Tetragonal VFeNiB from first principles

The starting structure is that of Fe2NiB (I-4), with the Fe on one of its sites replaced by V.

Method
VASP relaxed the atoms and the lattice in PBE, with PBE PAW potentials (B, V_pv, Fe_pv, Ni_pv), a 520 eV cutoff, Gaussian smearing of 0.1 eV and 7×7×7 k-points along the computed cell's own vectors. The spins are collinear and spin–orbit coupling is left out, so no moment has an orbital part. An atom's moment is the part within a sphere round it, so the atoms' moments needn't add up to the cell's. In a test, such moments on V to Ni lay typically 0.2 to 0.4 μB from measured ordered moments. In a test, a search of spin orders like the one below ended with antiparallel spins for three in four known antiferromagnets, and with parallel ones for seven in eight ferromagnets.

Computing times, on virtual CPUs of a shared Intel Xeon server
Method | k-points | Work | Runs | Total CPU time
PBE (VASP) | 7×7×7 | 1 cell of 16 atoms, relaxed | 4 | 41 h
A total includes any relaxation, mostly from another method's geometry, and further runs for band edges, spin states, other properties or references, whose cells and meshes can differ.

The PBE formation energy is against the pure elements, each relaxed by the same method, and has no fitted corrections. In a test on known compounds, such values lay typically 0.05 eV per atom from measured enthalpies, and over 0.18 in one case of ten. It doesn't show whether the crystal is stable against other compounds.

Results
Property | Method and value
Net spin moment of the 16-atom cell | PBE gives 5.93 μB
Formation energy | PBE gives −0.282 eV/atom
Volume | PBE gives 9.98 Å³ per atom

In PBE the state given has parallel spins, and no gap or one of under 0.1 eV. Its spins started with sizes of 2.5 μB on V, 3 μB on Fe and 1.5 μB on Ni. The crystal was first relaxed from a start with parallel spins, and two other patterns of signs were then tried at that geometry. The first state is the one given. The nearest other had antiparallel spins that cancel, and lay 60 meV per atom of Fe above it. An order that wasn't tried may lie lower. The relaxation kept the symmetry of the atoms and their starting spins. Any distortions of under 0.02 Å were then averaged out.

Structure
The crystal is tetragonal (I-4). Its 16-atom cell in extended XYZ format, in Å:
16
Lattice="-4.3192 4.3192 2.1392 4.3192 -4.3192 2.1392 4.3192 4.3192 -2.1392" pbc="T T T"
B 3.785 1.648 -0.048
B 0.534 2.671 2.091
B 2.671 -0.534 2.187
B 1.648 4.853 0.048
V 3.255 3.615 -1.057
V 1.064 0.704 1.082
V 5.024 3.255 1.057
V -0.704 1.064 3.196
Fe 3.973 1.167 2.096
Fe 0.346 3.152 -0.044
Fe -1.167 3.973 2.183
Fe 5.487 0.346 0.044
Ni 2.458 2.876 1.076
Ni 1.861 1.443 3.215
Ni 5.763 2.458 -1.076
Ni -1.443 1.861 1.063

Spin moments in μB, in the same order of atoms:
PBE: −0.06 −0.06 −0.06 −0.06 −0.12 −0.12 −0.12 −0.12 1.58 1.58 1.58 1.58 0.13 0.13 0.13 0.13